Relaxed structures: EuHg3

Films of EuHg3 with (0001) faces were cut to different thicknesses. Each has the bulk's composition, and bare surfaces. The in-plane lattice was held at the bulk's, and all atoms relaxed.

EuHg3 (P63/mmc), spin-polarized, not the ground state, relaxed in r2SCAN:
{"group": "P6_3/mmc", "cell": {"a": 6.841, "c": 5.114}, "sites": [["Eu", "2d", "1/3", "2/3", 0.75], ["Hg", "6h", 0.1593, 0.3186, 0.25]]}

The (0001) surface of EuHg3 (P63/mmc), 5.0 Å film, spin-polarized, not the ground state, relaxed in PBEsol:
8
Lattice="6.6929 0 0 -3.3464 5.7962 0 0 0 15.5182" pbc="T T F"
Hg 1.548 0.894 6.348
Hg 5.145 0.894 6.348
Hg 3.346 4.009 6.348
Eu 0 3.864 6.754
Eu 3.346 1.932 8.765
Hg 0 1.788 9.17
Hg -1.798 4.902 9.17
Hg 1.798 4.902 9.17

The (0001) surface of EuHg3 (P63/mmc), 5.0 Å film, spin-polarized, not the ground state, relaxed in r2SCAN:
8
Lattice="6.8413 0 0 -3.4207 5.9248 0 0 0 15.5182" pbc="T T F"
Hg 1.573 0.908 6.315
Hg 5.268 0.908 6.315
Hg 3.421 4.108 6.315
Eu 0 3.95 6.756
Eu 3.421 1.975 8.762
Hg 0 1.816 9.204
Hg -1.848 5.017 9.204
Hg 1.848 5.017 9.204

The (0001) surface of EuHg3 (P63/mmc), 7.6 Å film, spin-polarized, not the ground state, relaxed in PBEsol:
12
Lattice="6.6929 0 0 -3.3464 5.7962 0 0 0 18.0363" pbc="T T F"
Hg 1.578 0.911 6.377
Hg 5.114 0.911 6.377
Hg 3.346 3.974 6.377
Eu 0 3.864 6.535
Hg 0 1.816 9.018
Eu 3.346 1.932 9.018
Hg -1.774 4.888 9.018
Hg 1.774 4.888 9.018
Eu 0 3.864 11.501
Hg 1.578 0.911 11.66
Hg 5.114 0.911 11.66
Hg 3.346 3.974 11.66

The (0001) surface of EuHg3 (P63/mmc), 7.6 Å film, spin-polarized, not the ground state, relaxed in r2SCAN:
12
Lattice="6.8413 0 0 -3.4207 5.9248 0 0 0 18.0363" pbc="T T F"
Hg 1.634 0.944 6.325
Hg 5.207 0.944 6.325
Hg 3.421 4.038 6.325
Eu 0 3.95 6.538
Hg 0 1.832 9.018
Eu 3.421 1.975 9.018
Hg -1.834 5.009 9.018
Hg 1.834 5.009 9.018
Eu 0 3.95 11.498
Hg 1.634 0.944 11.711
Hg 5.207 0.944 11.711
Hg 3.421 4.038 11.711

The (0001) surface of EuHg3 (P63/mmc), 10.1 Å film, spin-polarized, not the ground state, relaxed in PBEsol:
16
Lattice="6.6929 0 0 -3.3464 5.7962 0 0 0 20.5545" pbc="T T F"
Hg 1.541 0.889 6.357
Hg 5.152 0.889 6.357
Hg 3.346 4.017 6.357
Eu 0 3.864 6.506
Eu 3.346 1.932 8.871
Hg 0 1.857 9.031
Hg -1.739 4.868 9.031
Hg 1.739 4.868 9.031
Hg 1.608 0.928 11.524
Hg 5.085 0.928 11.524
Hg 3.346 3.94 11.524
Eu 0 3.864 11.683
Eu 3.346 1.932 14.048
Hg 0 1.779 14.197
Hg -1.806 4.907 14.197
Hg 1.806 4.907 14.197

The (0001) surface of EuHg3 (P63/mmc), 10.1 Å film, spin-polarized, not the ground state, relaxed in r2SCAN:
16
Lattice="6.8413 0 0 -3.4207 5.9248 0 0 0 20.5545" pbc="T T F"
Hg 1.572 0.907 6.253
Hg 5.27 0.907 6.253
Hg 3.421 4.11 6.253
Eu 0 3.95 6.471
Eu 3.421 1.975 8.851
Hg 0 1.877 9.006
Hg -1.795 4.986 9.006
Hg 1.795 4.986 9.006
Hg 1.625 0.938 11.549
Hg 5.216 0.938 11.549
Hg 3.421 4.048 11.549
Eu 0 3.95 11.704
Eu 3.421 1.975 14.083
Hg 0 1.815 14.301
Hg -1.849 5.017 14.301
Hg 1.849 5.017 14.301
